Relaxed structures: Sr3HfTi2O9

In Sr3HfTi2O9, every Sr atom was replaced by Ca, Ba or Pb. Each began in the structure of Sr3HfTi2O9, and the atoms and the lattice relaxed within its symmetry.

Ca3HfTi2O9 (P-3m1), unstable to distortion according to a learned potential, relaxed in PBEsol (VASP):
{"group": "P-3m1", "cell": {"a": 5.514, "c": 6.901}, "sites": [["Ca", "1a", 0, 0, 0], ["Ca", "2d", "1/3", "2/3", 0.719], ["Hf", "1b", 0, 0, 0.5], ["O", "3e", 0, 0.5, 0], ["O", "6i", 0.1678, 0.3356, 0.3202], ["Ti", "2d", "1/3", "2/3", 0.1709]]}

Pb3HfTi2O9 (P-3m1), unstable to distortion according to a learned potential, relaxed in r2SCAN (VASP):
{"group": "P-3m1", "cell": {"a": 5.651, "c": 6.98}, "sites": [["Hf", "1b", 0, 0, 0.5], ["O", "3e", 0, 0.5, 0], ["O", "6i", 0.1691, 0.3383, 0.3238], ["Pb", "1a", 0, 0, 0], ["Pb", "2d", "1/3", "2/3", 0.7053], ["Ti", "2d", "1/3", "2/3", 0.1747]]}

Pb3HfTi2O9 (P-3m1), unstable to distortion according to a learned potential, relaxed in PBEsol (VASP):
{"group": "P-3m1", "cell": {"a": 5.626, "c": 6.953}, "sites": [["Hf", "1b", 0, 0, 0.5], ["O", "3e", 0, 0.5, 0], ["O", "6i", 0.1694, 0.3388, 0.3237], ["Pb", "1a", 0, 0, 0], ["Pb", "2d", "1/3", "2/3", 0.7036], ["Ti", "2d", "1/3", "2/3", 0.1734]]}

Ca3HfTi2O9 (P-3m1), held on the lattice of Sr3HfTi2O9, relaxed in r2SCAN (VASP):
{"group": "P-3m1", "cell": {"a": 5.621, "c": 6.897}, "sites": [["Ca", "1a", 0, 0, 0], ["Ca", "2d", "1/3", "2/3", 0.7138], ["Hf", "1b", 0, 0, 0.5], ["O", "3e", 0, 0.5, 0], ["O", "6i", 0.1682, 0.3364, 0.3219], ["Ti", "2d", "1/3", "2/3", 0.1714]]}

Ca3HfTi2O9 (P-3m1), held on the lattice of Sr3HfTi2O9, relaxed in PBEsol (VASP):
{"group": "P-3m1", "cell": {"a": 5.599, "c": 6.872}, "sites": [["Ca", "1a", 0, 0, 0], ["Ca", "2d", "1/3", "2/3", 0.7215], ["Hf", "1b", 0, 0, 0.5], ["O", "3e", 0, 0.5, 0], ["O", "6i", 0.1678, 0.3357, 0.3206], ["Ti", "2d", "1/3", "2/3", 0.1729]]}
